Computed properties of NbTiCN (P2/m)

This crystal was built from VTiCN (P2/m; itself made from TiN by substitution) by replacing V by Nb.

The DFT code relaxed the cell in PBEsol, with the DFT code's soft PAW datasets, plane waves to 420 eV, Gaussian smearing of 0.1 eV. A copy was also relaxed with the hybrid HSE06, the machine-learned potential PET-OMat-S and r2SCAN.

Computing times, on virtual CPUs of a shared Intel Xeon server
Method | k-points | One run
PBEsol | 8×13×8 | 93 s on 1 CPU
r2SCAN | 8×13×8 | 2.1 min on 1 CPU
HSE06 | 7×11×7 | 77 s on 6 CPUs
HISS | 7×11×7 | 1.7 min on 6 CPUs
PET-OMat-S | n/a | under 1 s on 1 CPU
One run is the wall time to compute the 8-atom cell from scratch, at fixed geometry with those k-points, plus any analysis of its bands, orbitals and charges, which differs between methods.

PBEsol: This metal's phonons change too much with the k-mesh or smearing to give. The formation energy's elemental references include diamond-cubic C. HSE06 tends to make a metal's bands too wide and its moments too large, so a GGA is often nearer to measurement. The density of states is a broadened average over interpolated bands, and can be 20% or more from the value at the Fermi level itself.

The crystal is monoclinic (P2/m). Its primitive cell in POSCAR format:
NbTiCN
1.0
5.3046 0 0.0001
0 3.0598 0
-1.7681 0 5.0158
C N Ti Nb
2 2 2 2
Direct
0.2467 0.5 0.2408
0.7533 0.5 0.7592
0.2541 0 0.7611
0.7459 0 0.2389
0 0 0
0.5 0.5 0
0 0.5 0.5
0.5 0 0.5

Property | PBEsol | HSE06 | PET-OMat-S | r2SCAN
Formation energy (eV/atom) | −1.204 | −1.189 | −1.059 | −1.242
Volume per atom (Å³) | 10.18 | 10.20 | 10.57 | 10.39
Bulk modulus (GPa) | 305 | n/a | 271 | n/a
Density of states at E_F (states/eV per atom) | 0.34 | 0.27 | n/a | 0.33
Shear modulus (GPa) | 200 | n/a | 154 | n/a
Debye temperature from elasticity (K) | 824 | n/a | 730 | n/a

It has no band gap in PBEsol, and the states at the Fermi level are mainly Nb d and Ti d. It has none in HSE06 or HISS either.

At 0 K, PBEsol finds an imaginary vibration in a supercell of 128 atoms, which may only come from too few k-points.